Tetragonal V2Cr3MoMn6 from first principles

V2Cr3MoMn6 was built from VCr2Mn3 (P4/mmm) by replacing 25% of the Cr by Mo in an ordered pattern.

How was it computed?
VASP relaxed the cell in r2SCAN, with PBE PAW potentials (V_sv, Cr, Mn_pv, Mo_sv), a 500 eV cutoff, Gaussian smearing of 0.1 eV. A copy was also relaxed with PBEsol (VASP) and the machine-learned potential SevenNet-l3i5.

Computing times, on virtual CPUs of a shared Intel Xeon server
Method | k-points | One run
r2SCAN (VASP) | 8×8×8 | 2.9 min on 12 CPUs
PBEsol (VASP) | 8×8×8 | 2.4 min on 8 CPUs
RPA@PBEsol (VASP) | n/a | 6.3 h on 16 CPUs
SevenNet-l3i5 | n/a | 1.2 s on 1 CPU
One run is the wall time to compute the 12-atom cell from scratch, at fixed geometry with those k-points, plus any analysis of its bands, orbitals and charges, which differs between methods. The RPA's time for a cell covers about twenty starts of its program, on the primitive cell and several k-meshes, which count as one run.

The properties listed below are for a state with no moment on Cr or Mn. The formation energy's elemental references include antiferromagnetic fcc Mn. The density of states is a broadened average over interpolated bands, and can be 20% or more from the value at the Fermi level itself. A review of the runs doubts the formation energy from r2SCAN (VASP), as a missing or small moment may come from starting with too little spin, or none.

Where are the atoms?
The crystal is tetragonal, I4mm (No. 107), with a = 4.007 Å, c = 17.229 Å. Its sites are V 2a (0, 0, 0.9966), 2a (0, 0, 0.4983); Mo 2a (0, 0, 0.1667); Cr 2a (0, 0, 0.6652), 2a (0, 0, 0.3342), 2a (0, 0, 0.8317); Mn 4b (0, 1/2, 0.2573), 4b (0, 1/2, 0.0807), 4b (0, 1/2, 0.4157).

What does the calculation predict?
Method | Formation energy (eV/atom) | Volume per atom (Å³) | Bulk modulus (GPa) | Density of states within 0.4 eV of E_F (states/eV per atom)
r2SCAN | 0.230 | 11.53 | n/a | 1.13
PBEsol | −0.060 | 11.35 | n/a | 1.26
SevenNet-l3i5 | −0.170 | 11.91 | 284 | n/a

It has no band gap in r2SCAN, and the states at the Fermi level are mainly Mn d and Cr d.

What is known of its stability?
At 0 K, SevenNet-l3i5 finds no imaginary vibration in a supercell of 48 atoms. In r2SCAN it is unstable against its elements. The RPA's numerical error is about 5 meV per atom in a crystal with a clear gap and 15 in one without (40 in a magnetic metal), or at times three times that, so it doesn't resolve smaller differences. Its formation energies count from magnetic elements whose own energies can be 0.1 to 0.2 eV per atom off. In RPA@PBEsol (VASP), at the r2SCAN geometry and so with some strain energy, this crystal's formation energy from the elements is −0.034 eV/atom.